Mo3Ni2Al4 (C222)

Mo3Ni2Al4 was derived from W3Cu2Al4 (C222; itself made from WAl2 by substitution) by replacing Cu by Ni, then replacing W by Mo.

GPAW relaxed the cell in PBEsol, with GPAW's PBE PAW data sets, plane waves to 600 eV, Gaussian smearing of 0.1 eV. A copy was also relaxed with the machine-learned potential SevenNet-l3i5.

Computing times, on virtual CPUs of a shared server
Method | k-points | One run
PBEsol (GPAW) | 7×7×5 | 3 min on 2 CPUs
SevenNet-l3i5 | n/a | under 1 s on 1 CPU
One run is the wall time to compute the 9-atom cell from scratch, at fixed geometry with those k-points, plus any analysis of its bands, orbitals and charges, which differs between methods.

A machine-learned potential finds that this structure, once disturbed, distorts and gains at least 134 meV per atom. The density of states is a broadened average over interpolated bands, and can be 20% or more from the value at the Fermi level itself. The properties listed below are for a state with no moment on Ni.

The crystal is orthorhombic (C222). Its primitive cell in POSCAR format:
Mo3Ni2Al4
1.0
2.3439 -4.028 0
2.3439 4.028 0
0 0 6.6713
Al Ni Mo
4 2 3
Direct
0.3297 0.158 0.6628
0.158 0.3297 0.3372
0.6703 0.842 0.6628
0.842 0.6703 0.3372
0.1529 0.8471 0
0.8471 0.1529 0
0.5 0.5 0
0.5 0 0.3113
0 0.5 0.6887

Formation energy (eV/atom): PBEsol gives −0.024, SevenNet-l3i5 gives −0.086
Volume per atom (Å³): PBEsol gives 14.00, SevenNet-l3i5 gives 14.31
Density of states at E_F (states/eV per atom): PBEsol gives 0.82

It has no band gap in PBEsol, and the states at the Fermi level are mainly Mo d and Ni d. The force field EAM disagrees on the volume per atom, giving 16.09 Å³.

At 0 K, SevenNet-l3i5 finds it unstable, with imaginary vibration at the zone centre (down to 96i cm⁻¹).